Relaxed structures: Ba2BiSb2

Films of Ba2BiSb2 with (001) faces were cut to different thicknesses. Each has the bulk's composition, and bare surfaces. The in-plane lattice was held at the bulk's, and all atoms relaxed.

Ba2BiSb2 (Immm), relaxed in PBEsol (VASP):
{"group": "Immm", "cell": {"a": 4.778, "b": 7.501, "c": 9.987}, "sites": [["Ba", "4j", 0, 0.5, 0.2184], ["Bi", "2a", 0, 0, 0], ["Sb", "4h", 0, 0.2043, 0.5]]}

The (001) surface of Ba2BiSb2 (Immm), 5.0 Å film, relaxed in PBEsol (VASP):
5
Lattice="4.777 0.0006 0 0.001 7.5022 0 0 0 17.3689" pbc="T T F"
Ba 2.389 0 6.771
Sb 0 1.616 8.684
Bi 2.389 3.751 8.684
Sb 0.001 5.886 8.684
Ba 2.389 0 10.598

The (001) surface of Ba2BiSb2 (Immm), 10.0 Å film, relaxed in PBEsol (VASP):
10
Lattice="4.777 0.0006 0 0.001 7.5022 0 0 0 22.3625" pbc="T T F"
Ba 2.389 0 6.828
Bi 2.389 3.751 8.533
Sb 0 1.574 8.676
Sb 0.001 5.928 8.676
Ba 2.389 0 10.901
Ba 0.001 3.751 11.462
Sb 2.389 2.178 13.687
Sb 2.389 5.325 13.687
Bi 0 0 13.83
Ba 0.001 3.751 15.534

The (001) surface of Ba2BiSb2 (Immm), 15.0 Å film, relaxed in PBEsol (VASP):
15
Lattice="4.777 0.0006 0 0.001 7.5022 0 0 0 27.3561" pbc="T T F"
Ba 2.389 0 6.828
Bi 2.389 3.751 8.54
Sb 0 1.574 8.678
Sb 0.001 5.928 8.678
Ba 2.389 0 10.905
Ba 0.001 3.751 11.493
Bi 0 0 13.678
Sb 2.389 2.227 13.678
Sb 2.389 5.276 13.678
Ba 0.001 3.751 15.864
Ba 2.389 0 16.451
Sb 0 1.574 18.678
Sb 0.001 5.928 18.678
Bi 2.389 3.751 18.816
Ba 2.389 0 20.528
